Relaxed structures: YSc3AlN5

In YSc3AlN5, one Sc atom in 9 (site 3 of 3) was replaced by Mg or Mn. All runs used one cell of 30 atoms, in which the atoms and the lattice relaxed.

Mg substituting for Sc (site 3 of 3) in YSc3AlN5 (Cm), 1 in 9, relaxed in r2SCAN:
30
Lattice="-5.2756 -4.7794 -0.0083 -5.2756 4.7794 -0.0083 3.8261 0 -6.8122" pbc="T T T"
Sc -6.747 0 -6.777
Sc -1.473 -1.574 -6.74
Sc -1.473 1.574 -6.74
N -2.955 -3.171 -6.107
N -2.979 0 -6.112
N -2.955 3.171 -6.107
Al -4.348 -1.604 -5.535
Al 0.903 0 -5.51
Al -4.348 1.604 -5.535
N -0.378 -1.617 -4.901
N -5.697 0 -4.881
N -0.378 1.617 -4.901
Sc -1.943 -3.169 -4.147
Mg -1.973 0 -4.145
Sc -1.943 3.169 -4.147
N -3.287 -1.623 -3.485
N -8.565 0 -3.54
N -3.287 1.623 -3.485
Y -4.803 -3.196 -2.777
Y -4.749 0 -2.788
Y -4.803 3.196 -2.777
N -6.311 -1.589 -2.003
N -6.311 1.589 -2.003
N -1.018 0 -1.921
Sc -2.395 -1.595 -1.309
Sc -7.668 0 -1.297
Sc -2.395 1.595 -1.309
N -3.802 -3.188 -0.565
N -3.804 0 -0.557
N -3.802 3.188 -0.565

Mg substituting for Sc (site 3 of 3) in YSc3AlN5 (Cm), 1 in 9, relaxed in PBEsol:
30
Lattice="-5.2475 -4.7535 -0.0154 -5.2475 4.7535 -0.0154 3.7964 0 -6.7665" pbc="T T T"
Sc -1.485 -1.566 -6.71
Sc 3.765 0 -6.722
Sc -1.485 1.566 -6.71
N -2.945 -3.156 -6.075
N -2.971 0 -6.083
N -2.945 3.156 -6.075
Al -4.331 -1.594 -5.505
Al 0.898 0 -5.477
Al -4.331 1.594 -5.505
N -0.386 -1.61 -4.871
N -5.678 0 -4.855
N -0.386 1.61 -4.871
Sc -1.926 -3.153 -4.124
Mg -1.95 0 -4.119
Sc -1.926 3.153 -4.124
N -3.269 -1.618 -3.456
N -8.513 0 -3.515
N -3.269 1.618 -3.456
Y -4.779 -3.179 -2.764
Y -4.726 0 -2.775
Y -4.779 3.179 -2.764
N -6.279 -1.581 -1.998
N -6.279 1.581 -1.998
N -1.013 0 -1.906
Sc -2.393 -1.588 -1.31
Sc -7.638 0 -1.309
Sc -2.393 1.588 -1.31
N -3.789 -3.17 -0.576
N -3.791 0 -0.569
N -3.789 3.17 -0.576

Mn substituting for Sc (site 3 of 3) in YSc3AlN5 (Cm), 1 in 9, spin-polarized, relaxed in r2SCAN:
30
Lattice="-5.2599 -4.7547 -0.0322 -5.2599 4.7547 -0.0322 3.7839 0 -6.8253" pbc="T T T"
Sc -1.483 -1.56 -6.787
Sc -6.741 0 -6.831
Sc -1.483 1.56 -6.787
N -3.032 0 -6.212
N -3.013 -3.128 -6.118
N -3.013 3.128 -6.118
Al -4.274 -1.475 -5.631
Al -4.274 1.475 -5.631
Al 0.831 0 -5.504
N -5.661 0 -4.941
N -0.541 -1.448 -4.849
N -0.541 1.448 -4.849
Sc -1.947 -3.131 -4.184
Mn -1.952 0 -4.181
Sc -1.947 3.131 -4.184
N -3.262 -1.535 -3.594
N -8.544 0 -3.574
N -3.262 1.535 -3.594
Y -4.795 -3.173 -2.805
Y -4.751 0 -2.818
Y -4.795 3.173 -2.805
N -6.307 -1.592 -2.056
N -6.307 1.592 -2.056
N -0.979 0 -1.858
Sc -7.647 0 -1.406
Sc -2.372 -1.575 -1.275
Sc -2.372 1.575 -1.275
N -3.805 -3.152 -0.569
N -3.809 0 -0.585
N -3.805 3.152 -0.569

Mn substituting for Sc (site 3 of 3) in YSc3AlN5 (Cm), 1 in 9, spin-polarized, relaxed in PBEsol (doubtful):
30
Lattice="-5.2209 -4.7289 0.0046 -5.2209 4.7289 0.0046 3.803 0 -6.7161" pbc="T T T"
Sc -6.656 0 -6.667
Sc -1.424 -1.559 -6.641
Sc -1.424 1.559 -6.641
N -2.934 -3.139 -5.994
N -2.934 3.139 -5.994
N -2.901 0 -5.899
Al -4.215 -1.507 -5.441
Al 0.899 0 -5.411
Al -4.215 1.507 -5.441
N -0.489 -1.455 -4.753
N -5.62 0 -4.804
N -0.489 1.455 -4.753
Sc -1.885 -3.13 -4.081
Sc -1.885 3.13 -4.081
Mn -1.938 0 -4.04
N -3.21 -1.518 -3.514
N -3.21 1.518 -3.514
N -8.443 0 -3.426
Y -4.731 -3.152 -2.723
Y -4.704 0 -2.709
Y -4.731 3.152 -2.723
N -6.248 -1.578 -1.956
N -1.056 0 -2.028
N -6.248 1.578 -1.956
Sc -2.367 -1.578 -1.278
Sc -7.587 0 -1.309
Sc -2.367 1.578 -1.278
N -3.776 0 -0.55
N -3.767 -3.153 -0.53
N -3.767 3.153 -0.53
